Relaxed structures: Cr2TaMoC4

The Cr and Ta atoms of Cr2TaMoC4 were arranged in different patterns on the sites that they share. All patterns used one cell of 16 atoms with 6 of these sites, and the atoms and the lattice relaxed.

Cr2TaMoC4 (Pmm2), Pmm2 order with 44% unlike pairs, relaxed in r2SCAN (VASP):
{"group": "Pmm2", "cell": {"a": 2.863, "b": 5.51, "c": 4.895}, "sites": [["C", "2g", 0, 0.2399, 0.0163], ["C", "2h", 0.5, 0.2476, 0.4829], ["Cr", "1a", 0, 0, 0.3307], ["Cr", "1b", 0, 0.5, 0.3374], ["Mo", "1c", 0.5, 0, 0.8341], ["Ta", "1d", 0.5, 0.5, 0.8329]]}

Cr2TaMoC4 (Pmm2), Pmm2 order with 44% unlike pairs, relaxed in PBEsol (GPAW):
{"group": "Pmm2", "cell": {"a": 2.836, "b": 5.489, "c": 4.865}, "sites": [["C", "2g", 0, 0.24, 0.0181], ["C", "2h", 0.5, 0.2472, 0.4817], ["Cr", "1a", 0, 0, 0.331], ["Cr", "1b", 0, 0.5, 0.3359], ["Mo", "1c", 0.5, 0, 0.8343], ["Ta", "1d", 0.5, 0.5, 0.8325]]}

Cr2TaMoC4 (Pmm2), Pmm2 order with 67% unlike pairs, relaxed in r2SCAN (VASP):
{"group": "Pmm2", "cell": {"a": 2.853, "b": 5.487, "c": 4.947}, "sites": [["C", "2g", 0, 0.2554, 0.9947], ["C", "2h", 0.5, 0.2316, 0.499], ["Cr", "1a", 0, 0, 0.3375], ["Cr", "1d", 0.5, 0.5, 0.8418], ["Mo", "1c", 0.5, 0, 0.8321], ["Ta", "1b", 0, 0.5, 0.3347]]}

Cr2TaMoC4 (Pmm2), Pmm2 order with 67% unlike pairs, relaxed in PBEsol (GPAW):
{"group": "Pmm2", "cell": {"a": 2.831, "b": 5.47, "c": 4.906}, "sites": [["C", "2g", 0, 0.2553, 0.9942], ["C", "2h", 0.5, 0.2315, 0.4998], ["Cr", "1a", 0, 0, 0.3371], ["Cr", "1d", 0.5, 0.5, 0.8397], ["Mo", "1c", 0.5, 0, 0.8332], ["Ta", "1b", 0, 0.5, 0.3354]]}

Cr2TaMoC4 (Cm), relaxed in PBEsol (GPAW):
{"group": "Cm", "cell": {"a": 9.824, "b": 5.666, "c": 7.343, "beta": 131.98}, "sites": [["C", "2a", 0.1215, 0, 0.2471], ["C", "2a", 0.1357, 0.5, 0.2757], ["C", "2a", 0.362, 0, 0.7381], ["C", "2a", 0.3704, 0.5, 0.7378], ["C", "4b", 0.1238, 0.2372, 0.7469], ["C", "4b", 0.3828, 0.2524, 0.255], ["Cr", "2a", 0.1652, 0, 0.995], ["Cr", "2a", 0.4196, 0.5, 0.5049], ["Cr", "4b", 0.1663, 0.2496, 0.5001], ["Mo", "4b", 0.4155, 0.251, 0.9987], ["Ta", "2a", 0.1686, 0.5, 0.0056], ["Ta", "2a", 0.4137, 0, 0.4946]]}

Cr2TaMoC4 (Pmm2), Pmm2 order with 22% unlike pairs, relaxed in r2SCAN (VASP):
{"group": "Pmm2", "cell": {"a": 2.862, "b": 5.447, "c": 4.959}, "sites": [["C", "2g", 0, 0.2679, 0.9967], ["C", "2h", 0.5, 0.2755, 0.503], ["Cr", "1b", 0, 0.5, 0.3349], ["Cr", "1d", 0.5, 0.5, 0.8306], ["Mo", "1c", 0.5, 0, 0.8353], ["Ta", "1a", 0, 0, 0.3331]]}

Cr2TaMoC4 (Pmm2), Pmm2 order with 22% unlike pairs, relaxed in PBEsol (GPAW):
{"group": "Pmm2", "cell": {"a": 2.837, "b": 5.431, "c": 4.918}, "sites": [["C", "2g", 0, 0.268, 0.9962], ["C", "2h", 0.5, 0.2756, 0.5036], ["Cr", "1b", 0, 0.5, 0.3347], ["Cr", "1d", 0.5, 0.5, 0.8312], ["Mo", "1c", 0.5, 0, 0.8347], ["Ta", "1a", 0, 0, 0.3333]]}
